Pb5S4Se (I4/m)

The starting structure is that of PbS (Fm-3m), with 1/5 of the S replaced by Se in one ordered arrangement.

Structure relaxed by r2SCAN in the program VASP. Also run on that structure: the hybrid HSE06 (VASP). Relaxed separately: PBEsol (VASP) and the machine-learned potential PET-MAD-S 1.6.

Computing times, on virtual CPUs of a shared Intel Xeon server
Method | k-points | One run
r2SCAN (VASP) | 5×5×5 | not given
r2SCAN (GPAW) | 5×5×5 | 5 min on 8 CPUs
PBEsol (VASP) | 5×5×5 | not given
SCAN+rVV10 (VASP) | 5×5×5 | not given
HSE06 (VASP) | 3×3×3 | not given
HSE12 (VASP) | 3×3×3 | not given
PET-MAD-S 1.6 | n/a | under 1 s on 1 CPU
One run is the wall time to compute the 10-atom cell from scratch, at fixed geometry with those k-points, plus any analysis of its bands, orbitals and charges, which differs between methods.

Spin-orbit coupling is left out of the properties listed below, though the crystal holds Pb. The formation energy's elemental references include the S8 molecule.

The crystal is tetragonal (I4/m). Its primitive cell in extended XYZ format, in Å:
10
Lattice="-4.7564 4.7564 3.0087 4.7564 -4.7564 3.0087 4.7564 4.7564 -3.0087" pbc="T T T"
S -0.975 2.85 3.009
S 2.85 0.975 3.009
S 1.906 3.782 0
S 5.731 1.906 0
Se 0 0 0
Pb 1.85 3.768 3.009
Pb 0.988 6.607 0
Pb 0 0 3.009
Pb 3.768 -1.85 3.009
Pb 2.906 0.988 0

The polar vibrations of monochalcogenides of Ge, Sn or Pb are sensitive to the pseudopotential, the basis and, with a narrow gap or none, the k-mesh. Under one functional, two programs can differ on them by tens of cm⁻¹, and even on whether the cell is stable, so a difference between methods needn't come from the functional. At 0 K, PBEsol finds no imaginary vibration at the zone centre.

Property | Method and value
Band gap (eV) | r2SCAN gives 0.69, HSE06 gives 0.87, PBEsol gives 0.19
Formation energy (eV/atom) | r2SCAN gives −0.674, PBEsol gives −0.546, PET-MAD-S 1.6 gives −0.700
Volume per atom (Å³) | r2SCAN gives 27.23, PBEsol gives 26.25, PET-MAD-S 1.6 gives 27.31
Bulk modulus (GPa) | PBEsol gives 59, PET-MAD-S 1.6 gives 55
Harmonic-mean electron mass (m_e) | r2SCAN gives 0.169
Harmonic-mean hole mass (m_e) | r2SCAN gives 0.15

In r2SCAN the gap is direct; the valence edge is mainly S p and Pb s; the conduction edge is mainly Pb p and S s.